Crystal record: La2Pt4ZnAg3 (C222)

La2Pt4ZnAg3 was derived from LaPt2Zn2 (I4/mmm) by replacing 75% of the Zn by Ag in an ordered pattern.

Method
We optimised the atoms and lattice with plane-wave r2SCAN, keeping the symmetry. For comparison we relaxed it with the hybrid HSE06 and PBEsol.

Computing times, on virtual CPUs of a shared AMD EPYC server
Method | k-points | One run
r2SCAN | 6×6×6 | 1.7 min on 1 CPU
PBEsol | 6×6×6 | 67 s on 1 CPU
r2SCAN+D3(BJ) | 6×6×6 | 80 s on 2 CPUs
HSE06 | 6×6×6 | 90 s on 8 CPUs
One run is the wall time to compute the 10-atom cell from scratch, at fixed geometry with those k-points, plus any analysis of its bands, orbitals and charges, which differs between methods.

HSE06 tends to make a metal's bands too wide and its moments too large, so a GGA is often nearer to measurement. The density of states is a broadened average over interpolated bands, and can be 20% or more from the value at the Fermi level itself.

Structure
The crystal is orthorhombic (C222). Its primitive cell in POSCAR format:
La2Pt4ZnAg3
1.0
3.9977 3.9977 0
-3.988 3.988 0
-1.9988 -1.9988 6.4189
Ag Zn La Pt
3 1 2 4
Direct
0.5 0.25 0.5
0 0.75 0.5
0.5 0.75 0.5
0 0.25 0.5
0 0.9942 0
0.5 0.5058 0
0.9162 0.4827 0.794
0.3778 0.0173 0.794
0.6222 0.0173 0.206
0.0838 0.4827 0.206

Properties
Formation energy (eV/atom): r2SCAN gives −0.682, HSE06 gives −0.699, PBEsol gives −0.565
Volume per atom (Å³): r2SCAN gives 20.47, HSE06 gives 20.63, PBEsol gives 19.83
Bulk modulus (GPa): PBEsol gives 119
Density of states within 0.4 eV of E_F (states/eV per atom): r2SCAN gives 0.37, HSE06 gives 0.31, PBEsol gives 0.40
Shear modulus (GPa): PBEsol gives 28
Debye temperature from elasticity (K): PBEsol gives 189

It has no band gap in r2SCAN. It has none in HSE06 either.

Stability
At 0 K, r2SCAN finds no imaginary vibration at the zone centre. Its r2SCAN energy of mixing from LaPt2Zn2 and LaPt2Ag2 in the I4/mmm structure is +6 meV/atom.